Relaxed structures: Y2O3

Films of Y2O3 with (0001) faces were cut to different thicknesses. Each has the bulk's composition, and bare surfaces. The in-plane lattice was held at the bulk's, and all atoms relaxed.

Y2O3 (P-3m1), relaxed in PBE (GPAW):
{"group": "P-3m1", "cell": {"a": 3.661, "c": 5.886}, "sites": [["O", "1a", 0, 0, 0], ["O", "2d", "1/3", "2/3", 0.6462], ["Y", "2d", "1/3", "2/3", 0.2501]]}

The (0001) surface of Y2O3 (P-3m1), 5.9 Å film, relaxed in PBE (GPAW):
5
Lattice="3.6612 0 0 -1.8306 3.1707 0 0 0 17.1711" pbc="T T F"
O 0 2.114 6.464
Y 1.831 1.057 7.109
O 0 0 8.586
Y 0 2.114 10.062
O 1.831 1.057 10.707

The (0001) surface of Y2O3 (P-3m1), 11.8 Å film, relaxed in PBE (GPAW):
10
Lattice="3.6612 0 0 -1.8306 3.1707 0 0 0 23.0693" pbc="T T F"
O 0 2.114 6.469
Y 1.831 1.057 7.113
O 0 0 8.595
Y 0 2.114 10.063
O 1.831 1.057 10.674
O 0 2.114 12.395
Y 1.831 1.057 13.007
O 0 0 14.474
Y 0 2.114 15.956
O 1.831 1.057 16.6

The (0001) surface of Y2O3 (P-3m1), 17.7 Å film, relaxed in PBE (GPAW):
15
Lattice="3.6612 0 0 -1.8306 3.1707 0 0 0 28.9675" pbc="T T F"
O 0 2.114 6.473
Y 1.831 1.057 7.117
O 0 0 8.599
Y 0 2.114 10.067
O 1.831 1.057 10.678
O 0 2.114 12.4
Y 1.831 1.057 13.01
O 0 0 14.484
Y 0 2.114 15.957
O 1.831 1.057 16.568
O 0 2.114 18.289
Y 1.831 1.057 18.901
O 0 0 20.369
Y 0 2.114 21.851
O 1.831 1.057 22.495
